Relaxed structures: SrYSb

Films of SrYSb were cut with (001) or (100) faces. Each has the bulk's composition, and bare surfaces. Indices refer to the conventional cell of the ordered crystal (I4/mmm). The in-plane lattice was held at the bulk's, and all atoms relaxed.

The (001) surface of SrYSb (I4/mmm), 8.6 Å film, relaxed in r2SCAN (VASP):
6
Lattice="4.8338 0 0 0 4.8338 0 0 0 19.003" pbc="T T F"
Sr 2.417 2.417 6.521
Sb 0 0 7.303
Y 2.417 0 9.501
Y 0 2.417 9.501
Sb 0 0 11.7
Sr 2.417 2.417 12.482

The (001) surface of SrYSb (I4/mmm), 8.6 Å film, relaxed in PBEsol (VASP):
6
Lattice="4.7316 0 0 0 4.7316 0 0 0 19.003" pbc="T T F"
Sr 2.366 2.366 6.53
Sb 0 0 7.309
Y 2.366 0 9.501
Y 0 2.366 9.501
Sb 0 0 11.694
Sr 2.366 2.366 12.473

The (100) surface of SrYSb (I4/mmm), 9.5 Å film, relaxed in r2SCAN (VASP):
24
Lattice="17.2495 0 0 0 4.8338 0 0 0 20.0975" pbc="T T F"
Y 8.625 0 6.201
Sr 5.44 2.417 6.263
Sr 11.81 2.417 6.263
Y 0 0 6.452
Sb 2.086 2.417 6.734
Sb 15.163 2.417 6.734
Sb 6.453 0 8.617
Sb 10.796 0 8.617
Y 8.625 2.417 8.571
Sr 2.981 0 8.937
Sr 14.269 0 8.937
Y 0 2.417 9.099
Y 8.625 0 10.998
Sr 5.644 2.417 11.16
Sr 11.605 2.417 11.16
Y 0 0 11.527
Sb 2.172 2.417 11.48
Sb 15.078 2.417 11.48
Sb 6.539 0 13.364
Sb 10.711 0 13.364
Y 8.625 2.417 13.645
Sr 3.185 0 13.834
Sr 14.064 0 13.834
Y 0 2.417 13.897

The (100) surface of SrYSb (I4/mmm), 9.5 Å film, relaxed in PBEsol (VASP):
24
Lattice="17.1517 0 0 0 4.7316 0 0 0 20.0975" pbc="T T F"
Y 8.576 0 6.3
Sr 5.4 2.366 6.359
Sr 11.752 2.366 6.359
Y 0 0 6.512
Sb 2.072 2.366 6.787
Sb 15.079 2.366 6.787
Sb 6.407 0 8.631
Sb 10.745 0 8.631
Y 8.576 2.366 8.595
Sr 2.962 0 8.976
Sr 14.19 0 8.976
Y 0 2.366 9.135
Y 8.576 0 10.962
Sr 5.614 2.366 11.122
Sr 11.538 2.366 11.122
Y 0 0 11.503
Sb 2.169 2.366 11.467
Sb 14.983 2.366 11.467
Sb 6.503 0 13.311
Sb 10.648 0 13.311
Y 8.576 2.366 13.586
Sr 3.176 0 13.738
Sr 13.976 0 13.738
Y 0 2.366 13.797
